Crystal record: Al6AsSb5 (Pmm2)

This crystal was modelled from Ga6AsSb5 (Pmm2; itself made from GaSb by substitution) by replacing Ga by Al.

Method
The geometry is from r2SCAN (our DFT code, 500 eV cutoff) under symmetry constraints. Single-point runs followed with the hybrid HSE06 (VASP).

Computing times, on virtual CPUs of a shared AMD EPYC server
Method | k-points | One run
r2SCAN (our DFT code) | 6×2×4 | 70 s on 1 CPU
rMS-RPBEl (VASP) | 6×2×4 | not given
mBJ (VASP) | 6×2×4 | not given
r2SCAN50 (VASP) | 3×1×2 | not given
HSE06 (VASP) | 3×1×2 | not given
One run is the wall time to compute the 12-atom cell from scratch, at fixed geometry with those k-points, plus any analysis of its bands, orbitals and charges, which differs between methods.

Spin-orbit coupling is left out of the properties listed below, though the crystal holds Sb. For the thermal conductivity, force constants were fitted to randomly displaced supercells, with k-meshes of their own, for the phonons' Boltzmann equation with three-phonon, four-phonon and isotope scattering. The crystal is perfect, ordered and at its 0 K volume, and conduction and scattering by electrons are left out. With r2SCAN or PBEsol, half of about 90 measured crystals came within a fifth and nine in ten within a factor of 2, not counting the softest and most anharmonic, for which no value is given. A random alloy can conduct several times less than an ordered one, and tens of times less if its masses differ widely. A learned potential lacks long-range dipole forces, and is typically 10 to 25% from DFT.

Properties
Band gap (eV): r2SCAN gives 1.20, HSE06 gives 1.52
Formation energy (eV/atom): r2SCAN gives −0.314
Volume per atom (Å³): r2SCAN gives 28.28
Mean lattice thermal conductivity at 300 K (W/(m K)): r2SCAN gives 38.8

In r2SCAN the gap is nearly direct; the valence edge is mainly Sb p. r2SCAN50 typically makes a semiconductor's gap 2.2 eV too wide. The hybrid r2SCAN50 in the program VASP disagrees on the band gap, giving 3.54 eV. PBEsol in our DFT code disagrees on the formation energy, giving −0.160 eV/atom.

Stability
At 0 K, r2SCAN finds no imaginary vibration at the zone centre.

Structure
data_Al6AsSb5
_symmetry_space_group_name_H-M 'Pmm2'
_symmetry_Int_Tables_number 25
_cell_length_a 4.312
_cell_length_b 12.949
_cell_length_c 6.079
_cell_angle_alpha 90
_cell_angle_beta 90
_cell_angle_gamma 90
loop_
_atom_site_label
_atom_site_fract_x
_atom_site_fract_y
_atom_site_fract_z
Al1 0 0 0.0054
Al2 0.5 0.1694 0.5051
Al3 0 0.3455 0.007
Al4 0.5 0.5 0.4722
As1 0 0.5 0.2499
Sb1 0 0.172 0.2495
Sb2 0.5 0.3401 0.7489
Sb3 0.5 0 0.7514